Relaxed structures: FeAl

The outermost plane of Al on both faces of a (110) film of FeAl was replaced by Ti, V or Sn. The film has 8 atoms in its cell. They relaxed, at the in-plane lattice that an earlier step gave it.

A (110) film of FeAl, about 8 Å thick, spin-polarized, relaxed in PBE (VASP):
8
Lattice="2.8825 0 0 0 4.0764 0 0 0 19.0964" pbc="T T F"
Al 0 2.038 6.27
Fe 1.441 0 6.636
Fe 1.441 2.038 8.358
Al 0 0 8.672
Al 0 2.038 10.424
Fe 1.441 0 10.738
Fe 1.441 2.038 12.46
Al 0 0 12.827

A (110) film of FeAl, about 8 Å thick, with Ti for the outermost Al, spin-polarized, relaxed in PBE (VASP):
8
Lattice="2.8825 0 0 0 4.0764 0 0 0 19.6289" pbc="T T F"
Ti 0 2.038 6.707
Fe 1.441 0 6.795
Fe 1.441 2.038 8.733
Al 0 0 8.842
Al 0 2.038 10.787
Fe 1.441 0 10.896
Fe 1.441 2.038 12.834
Ti 0 0 12.922

A (110) film of FeAl, about 8 Å thick, with V for the outermost Al, spin-polarized, relaxed in PBE (VASP) (doubtful):
8
Lattice="2.8825 0 0 0 4.0764 0 0 0 19.6289" pbc="T T F"
Fe 1.441 0 6.776
V 0 2.038 6.837
Fe 1.441 2.038 8.705
Al 0 0 8.838
Al 0 2.038 10.791
Fe 1.441 0 10.924
V 0 0 12.792
Fe 1.441 2.038 12.853

A (110) film of FeAl, about 8 Å thick, with Sn for the outermost Al, spin-polarized, relaxed in PBE (VASP):
8
Lattice="2.8825 0 0 0 4.0764 0 0 0 19.6289" pbc="T T F"
Sn 0 2.038 5.842
Fe 1.441 0 6.918
Fe 1.441 2.038 8.395
Al 0 0 8.972
Al 0 2.038 10.657
Fe 1.441 0 11.234
Fe 1.441 2.038 12.711
Sn 0 0 13.787
